Relaxed structures: Mg3Pd4Al2

In Mg3Pd4Al2, every Al atom was replaced by Zn or In. Each began in the structure of Mg3Pd4Al2, and the atoms and the lattice relaxed within its symmetry.

Mg3Pd4Al2 (P-3m1), relaxed in BEEF-vdW (VASP):
{"group": "P-3m1", "cell": {"a": 4.434, "c": 8.486}, "sites": [["Al", "2d", "1/3", "2/3", 0.7907], ["Mg", "1a", 0, 0, 0], ["Mg", "2d", "1/3", "2/3", 0.4265], ["Pd", "2c", 0, 0, 0.3226], ["Pd", "2d", "1/3", "2/3", 0.1074]]}

Mg3Pd4Al2 (P-3m1), relaxed in LDA (Quantum ESPRESSO):
{"group": "P-3m1", "cell": {"a": 4.307, "c": 8.261}, "sites": [["Al", "2d", "1/3", "2/3", 0.792], ["Mg", "1a", 0, 0, 0], ["Mg", "2d", "1/3", "2/3", 0.4273], ["Pd", "2c", 0, 0, 0.3227], ["Pd", "2d", "1/3", "2/3", 0.1086]]}

Mg3Pd4Al2 (P-3m1), relaxed in r2SCAN+SOC (our DFT code):
{"group": "P-3m1", "cell": {"a": 4.37, "c": 8.375}, "sites": [["Al", "2d", "1/3", "2/3", 0.7916], ["Mg", "1a", 0, 0, 0], ["Mg", "2d", "1/3", "2/3", 0.4261], ["Pd", "2c", 0, 0, 0.3219], ["Pd", "2d", "1/3", "2/3", 0.1078]]}

Mg3Pd4Zn2 (P-3m1), relaxed in PBEsol (our DFT code):
{"group": "P-3m1", "cell": {"a": 4.356, "c": 8.215}, "sites": [["Mg", "1a", 0, 0, 0], ["Mg", "2d", "1/3", "2/3", 0.4264], ["Pd", "2c", 0, 0, 0.3238], ["Pd", "2d", "1/3", "2/3", 0.1073], ["Zn", "2d", "1/3", "2/3", 0.7861]]}

Mg3Pd4Zn2 (P-3m1), relaxed in BEEF-vdW (VASP):
{"group": "P-3m1", "cell": {"a": 4.46, "c": 8.411}, "sites": [["Mg", "1a", 0, 0, 0], ["Mg", "2d", "1/3", "2/3", 0.4247], ["Pd", "2c", 0, 0, 0.3254], ["Pd", "2d", "1/3", "2/3", 0.1063], ["Zn", "2d", "1/3", "2/3", 0.7848]]}

Mg3Pd4Zn2 (P-3m1), relaxed in r2SCAN+SOC (our DFT code):
{"group": "P-3m1", "cell": {"a": 4.375, "c": 8.252}, "sites": [["Mg", "1a", 0, 0, 0], ["Mg", "2d", "1/3", "2/3", 0.4254], ["Pd", "2c", 0, 0, 0.3236], ["Pd", "2d", "1/3", "2/3", 0.1068], ["Zn", "2d", "1/3", "2/3", 0.7856]]}

Mg3Pd4In2 (P-3m1), relaxed in BEEF-vdW (VASP):
{"group": "P-3m1", "cell": {"a": 4.61, "c": 8.742}, "sites": [["In", "2d", "1/3", "2/3", 0.7825], ["Mg", "1a", 0, 0, 0], ["Mg", "2d", "1/3", "2/3", 0.4224], ["Pd", "2c", 0, 0, 0.334], ["Pd", "2d", "1/3", "2/3", 0.1047]]}

Mg3Pd4In2 (P-3m1), relaxed in LDA (Quantum ESPRESSO):
{"group": "P-3m1", "cell": {"a": 4.452, "c": 8.449}, "sites": [["In", "2d", "1/3", "2/3", 0.7835], ["Mg", "1a", 0, 0, 0], ["Mg", "2d", "1/3", "2/3", 0.4233], ["Pd", "2c", 0, 0, 0.3331], ["Pd", "2d", "1/3", "2/3", 0.1053]]}

Mg3Pd4In2 (P-3m1), relaxed in r2SCAN+SOC (our DFT code):
{"group": "P-3m1", "cell": {"a": 4.53, "c": 8.593}, "sites": [["In", "2d", "1/3", "2/3", 0.7836], ["Mg", "1a", 0, 0, 0], ["Mg", "2d", "1/3", "2/3", 0.4225], ["Pd", "2c", 0, 0, 0.3329], ["Pd", "2d", "1/3", "2/3", 0.105]]}

Mg3Pd4In2 (P-3m1), held on the lattice of Mg3Pd4Al2, relaxed in r2SCAN (our DFT code):
{"group": "P-3m1", "cell": {"a": 4.37, "c": 8.377}, "sites": [["In", "2d", "1/3", "2/3", 0.7812], ["Mg", "1a", 0, 0, 0], ["Mg", "2d", "1/3", "2/3", 0.427], ["Pd", "2c", 0, 0, 0.3344], ["Pd", "2d", "1/3", "2/3", 0.1053]]}

Mg3Pd4In2 (P-3m1), held on the lattice of Mg3Pd4Al2, relaxed in PBEsol (our DFT code):
{"group": "P-3m1", "cell": {"a": 4.355, "c": 8.352}, "sites": [["In", "2d", "1/3", "2/3", 0.7815], ["Mg", "1a", 0, 0, 0], ["Mg", "2d", "1/3", "2/3", 0.4276], ["Pd", "2c", 0, 0, 0.3345], ["Pd", "2d", "1/3", "2/3", 0.1055]]}

Mg3Pd4In2 (P-3m1), held on the lattice of Mg3Pd4Al2, relaxed in BEEF-vdW (VASP):
{"group": "P-3m1", "cell": {"a": 4.434, "c": 8.486}, "sites": [["In", "2d", "1/3", "2/3", 0.7803], ["Mg", "1a", 0, 0, 0], ["Mg", "2d", "1/3", "2/3", 0.4273], ["Pd", "2c", 0, 0, 0.3351], ["Pd", "2d", "1/3", "2/3", 0.1051]]}

Mg3Pd4In2 (P-3m1), held on the lattice of Mg3Pd4Al2, relaxed in r2SCAN+SOC (our DFT code):
{"group": "P-3m1", "cell": {"a": 4.37, "c": 8.375}, "sites": [["In", "2d", "1/3", "2/3", 0.7812], ["Mg", "1a", 0, 0, 0], ["Mg", "2d", "1/3", "2/3", 0.4271], ["Pd", "2c", 0, 0, 0.3344], ["Pd", "2d", "1/3", "2/3", 0.1052]]}
